Relaxed structures: W3MoSi2

A uniaxial stress strained W3MoSi2 along [100]. Positive strain is tensile. Indices refer to the conventional cell of the ordered crystal (Fmm2). On the tetragonal axes of the simpler crystal in which Mo and W aren't told apart, [100] is of the type <001>. The atoms and the rest of the lattice relaxed, so that the only stress is the imposed one.

W3MoSi2 (Fmm2), relaxed in BEEF-vdW (VASP):
{"group": "Fmm2", "cell": {"a": 4.924, "b": 8.449, "c": 8.456}, "sites": [["Mo", "4a", 0, 0, 0.1613], ["Si", "8b", 0.25, 0.25, 0.2488], ["W", "4a", 0, 0, 0.8429], ["W", "8c", 0, 0.1591, 0.4991]]}

W3MoSi2 (Fmm2), -2% uniaxial strain along [100], relaxed in r2SCAN (VASP):
{"group": "Fmm2", "cell": {"a": 4.805, "b": 8.455, "c": 8.459}, "sites": [["Mo", "4a", 0, 0, 0.1604], ["Si", "8b", 0.25, 0.25, 0.2489], ["W", "4a", 0, 0, 0.8435], ["W", "8c", 0, 0.1584, 0.4991]]}

W3MoSi2 (Fmm2), -2% uniaxial strain along [100], relaxed in PBEsol (GPAW):
{"group": "Fmm2", "cell": {"a": 4.788, "b": 8.432, "c": 8.437}, "sites": [["Mo", "4a", 0, 0, 0.1598], ["Si", "8b", 0.25, 0.25, 0.2488], ["W", "4a", 0, 0, 0.8446], ["W", "8c", 0, 0.1576, 0.499]]}

W3MoSi2 (Fmm2), -2% uniaxial strain along [100], relaxed in BEEF-vdW (VASP):
{"group": "Fmm2", "cell": {"a": 4.825, "b": 8.499, "c": 8.503}, "sites": [["Mo", "4a", 0, 0, 0.1603], ["Si", "8b", 0.25, 0.25, 0.2488], ["W", "4a", 0, 0, 0.8439], ["W", "8c", 0, 0.1581, 0.499]]}

W3MoSi2 (Fmm2), -1% uniaxial strain along [100], relaxed in r2SCAN (VASP):
{"group": "Fmm2", "cell": {"a": 4.854, "b": 8.429, "c": 8.436}, "sites": [["Mo", "4a", 0, 0, 0.1609], ["Si", "8b", 0.25, 0.25, 0.2489], ["W", "4a", 0, 0, 0.843], ["W", "8c", 0, 0.1589, 0.4991]]}

W3MoSi2 (Fmm2), -1% uniaxial strain along [100], relaxed in PBEsol (GPAW):
{"group": "Fmm2", "cell": {"a": 4.837, "b": 8.405, "c": 8.414}, "sites": [["Mo", "4a", 0, 0, 0.1603], ["Si", "8b", 0.25, 0.25, 0.2488], ["W", "4a", 0, 0, 0.844], ["W", "8c", 0, 0.1581, 0.499]]}

W3MoSi2 (Fmm2), -1% uniaxial strain along [100], relaxed in BEEF-vdW (VASP):
{"group": "Fmm2", "cell": {"a": 4.874, "b": 8.473, "c": 8.479}, "sites": [["Mo", "4a", 0, 0, 0.1608], ["Si", "8b", 0.25, 0.25, 0.2488], ["W", "4a", 0, 0, 0.8434], ["W", "8c", 0, 0.1586, 0.4991]]}

W3MoSi2 (Fmm2), +1% uniaxial strain along [100], relaxed in r2SCAN (VASP):
{"group": "Fmm2", "cell": {"a": 4.952, "b": 8.383, "c": 8.389}, "sites": [["Mo", "4a", 0, 0, 0.1619], ["Si", "8b", 0.25, 0.25, 0.2489], ["W", "4a", 0, 0, 0.842], ["W", "8c", 0, 0.1597, 0.4992]]}

W3MoSi2 (Fmm2), +1% uniaxial strain along [100], relaxed in PBEsol (GPAW):
{"group": "Fmm2", "cell": {"a": 4.935, "b": 8.356, "c": 8.368}, "sites": [["Mo", "4a", 0, 0, 0.1613], ["Si", "8b", 0.25, 0.25, 0.2488], ["W", "4a", 0, 0, 0.843], ["W", "8c", 0, 0.1591, 0.4991]]}

W3MoSi2 (Fmm2), +1% uniaxial strain along [100], relaxed in BEEF-vdW (VASP):
{"group": "Fmm2", "cell": {"a": 4.973, "b": 8.426, "c": 8.433}, "sites": [["Mo", "4a", 0, 0, 0.1618], ["Si", "8b", 0.25, 0.25, 0.2488], ["W", "4a", 0, 0, 0.8423], ["W", "8c", 0, 0.1595, 0.4991]]}

W3MoSi2 (Fmm2), +2% uniaxial strain along [100], relaxed in r2SCAN (VASP):
{"group": "Fmm2", "cell": {"a": 5.001, "b": 8.36, "c": 8.366}, "sites": [["Mo", "4a", 0, 0, 0.1624], ["Si", "8b", 0.25, 0.25, 0.2489], ["W", "4a", 0, 0, 0.8414], ["W", "8c", 0, 0.1601, 0.4992]]}

W3MoSi2 (Fmm2), +2% uniaxial strain along [100], relaxed in PBEsol (GPAW):
{"group": "Fmm2", "cell": {"a": 4.983, "b": 8.333, "c": 8.345}, "sites": [["Mo", "4a", 0, 0, 0.1618], ["Si", "8b", 0.25, 0.25, 0.2488], ["W", "4a", 0, 0, 0.8424], ["W", "8c", 0, 0.1595, 0.4991]]}

W3MoSi2 (Fmm2), +2% uniaxial strain along [100], relaxed in BEEF-vdW (VASP):
{"group": "Fmm2", "cell": {"a": 5.022, "b": 8.403, "c": 8.41}, "sites": [["Mo", "4a", 0, 0, 0.1623], ["Si", "8b", 0.25, 0.25, 0.2488], ["W", "4a", 0, 0, 0.8418], ["W", "8c", 0, 0.1599, 0.4991]]}

W3MoSi2 (Fmm2), +2% uniaxial strain along [100], other dimensions held, relaxed in r2SCAN (VASP):
{"group": "Fmm2", "cell": {"a": 5.001, "b": 8.406, "c": 8.411}, "sites": [["Mo", "4a", 0, 0, 0.1622], ["Si", "8b", 0.25, 0.25, 0.2489], ["W", "4a", 0, 0, 0.8416], ["W", "8c", 0, 0.1599, 0.4992]]}

W3MoSi2 (Fmm2), +2% uniaxial strain along [100], other dimensions held, relaxed in PBEsol (GPAW):
{"group": "Fmm2", "cell": {"a": 4.983, "b": 8.38, "c": 8.391}, "sites": [["Mo", "4a", 0, 0, 0.1616], ["Si", "8b", 0.25, 0.25, 0.2488], ["W", "4a", 0, 0, 0.8427], ["W", "8c", 0, 0.1592, 0.4991]]}

W3MoSi2 (Fmm2), +2% uniaxial strain along [100], other dimensions held, relaxed in BEEF-vdW (VASP):
{"group": "Fmm2", "cell": {"a": 5.022, "b": 8.449, "c": 8.456}, "sites": [["Mo", "4a", 0, 0, 0.1621], ["Si", "8b", 0.25, 0.25, 0.2488], ["W", "4a", 0, 0, 0.842], ["W", "8c", 0, 0.1597, 0.4991]]}
